Crystal record: BaAu2SiTe3Se (P1)

BaAu2SiTe3Se was derived from BaAu2SiS3Se (P1) by replacing S by Te.

Our DFT code relaxed the cell in r2SCAN, with our DFT code's soft PAW datasets, plane waves to 500 eV, Gaussian smearing of 0.02 eV. That geometry also served for the hybrid HSE06 (our DFT code). A copy was also relaxed with PBEsol (our DFT code).

Computing times, on virtual CPUs of a shared AMD EPYC server
Method | k-points | One run
r2SCAN (our DFT code) | 5×5×5 | 3.5 min on 1 CPU
PBEsol (our DFT code) | 5×5×5 | 2.4 min on 1 CPU
r2SCAN+D3(BJ)-ATM (our DFT code) | 5×5×5 | 2.1 min on 1 CPU
TASK (GPAW) | 5×5×5 | not given
HSE06 (our DFT code) | 3×3×3 | 46 s on 2 CPUs
HSEsol (our DFT code) | 3×3×3 | 49 s on 2 CPUs
One run is the wall time to compute the 8-atom cell from scratch, at fixed geometry with those k-points, plus any analysis of its bands, orbitals and charges, which differs between methods.

Spin-orbit coupling is left out of the properties listed below, though the crystal holds Te.

Property | Method and value
Band gap (eV) | r2SCAN gives 0.81, HSE06 gives 1.13, PBEsol gives 0.24
Formation energy (eV/atom) | r2SCAN gives −0.673, PBEsol gives −0.532
Volume per atom (Å³) | r2SCAN gives 32.33, PBEsol gives 29.82
Bulk modulus (GPa) | PBEsol gives 27
Harmonic-mean electron mass (m_e) | r2SCAN gives 0.421
Harmonic-mean hole mass (m_e) | r2SCAN gives 0.47

In r2SCAN the valence edge is mainly Te p, Au s and Au d. TASK in the program GPAW disagrees on the band gap, giving 1.46 eV. The machine-learned potential SevenNet-0 has no result, as it relaxes the crystal to another structure.

At 0 K, r2SCAN finds a vibration that is very soft or unstable, though PBEsol finds no imaginary vibration at the zone centre.

The crystal is triclinic (P1). Its primitive cell in fractional coordinates:
a, b, c = 7.037, 7.064, 6.997 Å; α, β, γ = 76.58°, 59.73°, 59.47°
Si 0.0064 0.5065 0.4945
Te 0.0189 0.5179 0.8472
Te 0.6097 0.8387 0.5118
Te 0.9848 0.1591 0.4896
Se 0.3491 0.5019 0.1773
Ba 0.9928 0.0046 0.0141
Au 0.5031 0.3247 0.6736
Au 0.4901 0.6599 0.3302